Relaxed structures: CdZnSe2

Shear strain was applied to CdZnSe2 between [1-100] and [0001]. The strain is the decrease of the right angle between them, in hundredths of a radian. Only the atoms relaxed in the strained cells.

CdZnSe2 (P3m1), +1.5% shear strain between [1-100] and [0001], relaxed in PBEsol (VASP):
{"group": "Cm", "cell": {"a": 7.151, "b": 4.128, "c": 6.839, "beta": 90.86}, "sites": [["Cd", "2a", 0.3316, 0, 0.4932], ["Se", "2a", 0.0002, 0, 0.6444], ["Se", "2a", 0.3347, 0, 0.1091], ["Zn", "2a", 0.0002, 0, 0.0012]]}

CdZnSe2 (P3m1), +3% shear strain between [1-100] and [0001], relaxed in PBEsol (VASP):
{"group": "Cm", "cell": {"a": 7.151, "b": 4.128, "c": 6.84, "beta": 91.72}, "sites": [["Cd", "2a", 0.3299, 0, 0.4931], ["Se", "2a", 0.0004, 0, 0.6444], ["Se", "2a", 0.336, 0, 0.1092], ["Zn", "2a", 0.0004, 0, 0.0013]]}

CdZnSe2 (P3m1), +4.5% shear strain between [1-100] and [0001], relaxed in PBEsol (VASP):
{"group": "Cm", "cell": {"a": 7.152, "b": 4.128, "c": 6.841, "beta": 92.58}, "sites": [["Cd", "2a", 0.3279, 0, 0.493], ["Se", "2a", 0.0002, 0, 0.6444], ["Se", "2a", 0.3377, 0, 0.1093], ["Zn", "2a", 0.0009, 0, 0.0013]]}
